Relaxed structures: BaPd5

Shear strain was applied to BaPd5 between [11-20] and [1-100]. The strain is the decrease of the right angle between them, in hundredths of a radian. Only the atoms relaxed in the strained cells.

BaPd5 (P6/mmm), +2.25% shear strain between [11-20] and [1-100], relaxed in LDA (VASP):
{"group": "P2/m", "cell": {"a": 5.381, "b": 4.292, "c": 5.435, "beta": 119.03}, "sites": [["Ba", "1a", 0, 0, 0], ["Pd", "1e", 0.5, 0.5, 0], ["Pd", "1f", 0, 0.5, 0.5], ["Pd", "1h", 0.5, 0.5, 0.5], ["Pd", "2m", 0.3333, 0, 0.6658]]}

BaPd5 (P6/mmm), +4.5% shear strain between [11-20] and [1-100], relaxed in LDA (VASP):
{"group": "P2/m", "cell": {"a": 5.329, "b": 4.292, "c": 5.436, "beta": 118.05}, "sites": [["Ba", "1a", 0, 0, 0], ["Pd", "1e", 0.5, 0.5, 0], ["Pd", "1f", 0, 0.5, 0.5], ["Pd", "1h", 0.5, 0.5, 0.5], ["Pd", "2m", 0.3333, 0, 0.665]]}

BaPd5 (P6/mmm), +6.75% shear strain between [11-20] and [1-100], relaxed in LDA (VASP):
{"group": "P2/m", "cell": {"a": 5.276, "b": 4.292, "c": 5.437, "beta": 117.07}, "sites": [["Ba", "1a", 0, 0, 0], ["Pd", "1e", 0.5, 0.5, 0], ["Pd", "1f", 0, 0.5, 0.5], ["Pd", "1h", 0.5, 0.5, 0.5], ["Pd", "2m", 0.3333, 0, 0.6642]]}
